Relaxed structures: La3YSc2O6

A uniaxial stress strained La3YSc2O6 along [001]. Positive strain is tensile. Indices refer to the conventional cell of the ordered crystal (C2/m). The atoms and the rest of the lattice relaxed, so that the only stress is the imposed one.

La3YSc2O6 (C2/m), -1% uniaxial strain along [001], relaxed in r2SCAN (VASP):
{"group": "C2/m", "cell": {"a": 6.647, "b": 11.563, "c": 6.578, "beta": 109.01}, "sites": [["La", "2a", 0, 0, 0], ["La", "4g", 0, 0.3321, 0], ["O", "4i", 0.1163, 0.5, 0.8431], ["O", "8j", 0.1081, 0.1673, 0.8233], ["Sc", "4h", 0, 0.167, 0.5], ["Y", "2d", 0, 0.5, 0.5]]}

La3YSc2O6 (C2/m), -1% uniaxial strain along [001], relaxed in PBEsol (VASP):
{"group": "C2/m", "cell": {"a": 6.588, "b": 11.46, "c": 6.518, "beta": 108.99}, "sites": [["La", "2a", 0, 0, 0], ["La", "4g", 0, 0.332, 0], ["O", "4i", 0.1163, 0.5, 0.8437], ["O", "8j", 0.1084, 0.1671, 0.8234], ["Sc", "4h", 0, 0.167, 0.5], ["Y", "2d", 0, 0.5, 0.5]]}

La3YSc2O6 (C2/m), -0.5% uniaxial strain along [001], relaxed in r2SCAN (VASP):
{"group": "C2/m", "cell": {"a": 6.648, "b": 11.535, "c": 6.612, "beta": 109.24}, "sites": [["La", "2a", 0, 0, 0], ["La", "4g", 0, 0.3321, 0], ["O", "4i", 0.1157, 0.5, 0.8425], ["O", "8j", 0.1075, 0.1673, 0.8227], ["Sc", "4h", 0, 0.1669, 0.5], ["Y", "2d", 0, 0.5, 0.5]]}

La3YSc2O6 (C2/m), -0.5% uniaxial strain along [001], relaxed in PBEsol (VASP):
{"group": "C2/m", "cell": {"a": 6.59, "b": 11.433, "c": 6.551, "beta": 109.24}, "sites": [["La", "2a", 0, 0, 0], ["La", "4g", 0, 0.3321, 0], ["O", "4i", 0.1156, 0.5, 0.843], ["O", "8j", 0.1077, 0.1671, 0.8228], ["Sc", "4h", 0, 0.1669, 0.5], ["Y", "2d", 0, 0.5, 0.5]]}

La3YSc2O6 (C2/m), +0.5% uniaxial strain along [001], relaxed in r2SCAN (VASP):
{"group": "C2/m", "cell": {"a": 6.651, "b": 11.479, "c": 6.678, "beta": 109.7}, "sites": [["La", "2a", 0, 0, 0], ["La", "4g", 0, 0.3321, 0], ["O", "4i", 0.1144, 0.5, 0.8412], ["O", "8j", 0.1064, 0.1672, 0.8216], ["Sc", "4h", 0, 0.1667, 0.5], ["Y", "2d", 0, 0.5, 0.5]]}

La3YSc2O6 (C2/m), +0.5% uniaxial strain along [001], relaxed in PBEsol (VASP):
{"group": "C2/m", "cell": {"a": 6.593, "b": 11.378, "c": 6.617, "beta": 109.73}, "sites": [["La", "2a", 0, 0, 0], ["La", "4g", 0, 0.3321, 0], ["O", "4i", 0.1142, 0.5, 0.8417], ["O", "8j", 0.1066, 0.167, 0.8216], ["Sc", "4h", 0, 0.1667, 0.5], ["Y", "2d", 0, 0.5, 0.5]]}

La3YSc2O6 (C2/m), +1% uniaxial strain along [001], relaxed in r2SCAN (VASP):
{"group": "C2/m", "cell": {"a": 6.652, "b": 11.451, "c": 6.711, "beta": 109.92}, "sites": [["La", "2a", 0, 0, 0], ["La", "4g", 0, 0.3321, 0], ["O", "4i", 0.1137, 0.5, 0.8405], ["O", "8j", 0.1059, 0.1672, 0.8211], ["Sc", "4h", 0, 0.1667, 0.5], ["Y", "2d", 0, 0.5, 0.5]]}

La3YSc2O6 (C2/m), +1% uniaxial strain along [001], relaxed in PBEsol (VASP):
{"group": "C2/m", "cell": {"a": 6.594, "b": 11.351, "c": 6.65, "beta": 109.96}, "sites": [["La", "2a", 0, 0, 0], ["La", "4g", 0, 0.3321, 0], ["O", "4i", 0.1135, 0.5, 0.8411], ["O", "8j", 0.106, 0.167, 0.8211], ["Sc", "4h", 0, 0.1667, 0.5], ["Y", "2d", 0, 0.5, 0.5]]}

La3YSc2O6 (C2/m), +1% uniaxial strain along [001], other dimensions held, relaxed in r2SCAN (VASP):
{"group": "C2/m", "cell": {"a": 6.657, "b": 11.506, "c": 6.711, "beta": 109.65}, "sites": [["La", "2a", 0, 0, 0], ["La", "4g", 0, 0.3321, 0], ["O", "4i", 0.1141, 0.5, 0.8405], ["O", "8j", 0.1061, 0.1673, 0.8211], ["Sc", "4h", 0, 0.1668, 0.5], ["Y", "2d", 0, 0.5, 0.5]]}

La3YSc2O6 (C2/m), +1% uniaxial strain along [001], other dimensions held, relaxed in PBEsol (VASP):
{"group": "C2/m", "cell": {"a": 6.599, "b": 11.405, "c": 6.65, "beta": 109.66}, "sites": [["La", "2a", 0, 0, 0], ["La", "4g", 0, 0.3321, 0], ["O", "4i", 0.1139, 0.5, 0.841], ["O", "8j", 0.1062, 0.1671, 0.8211], ["Sc", "4h", 0, 0.1668, 0.5], ["Y", "2d", 0, 0.5, 0.5]]}
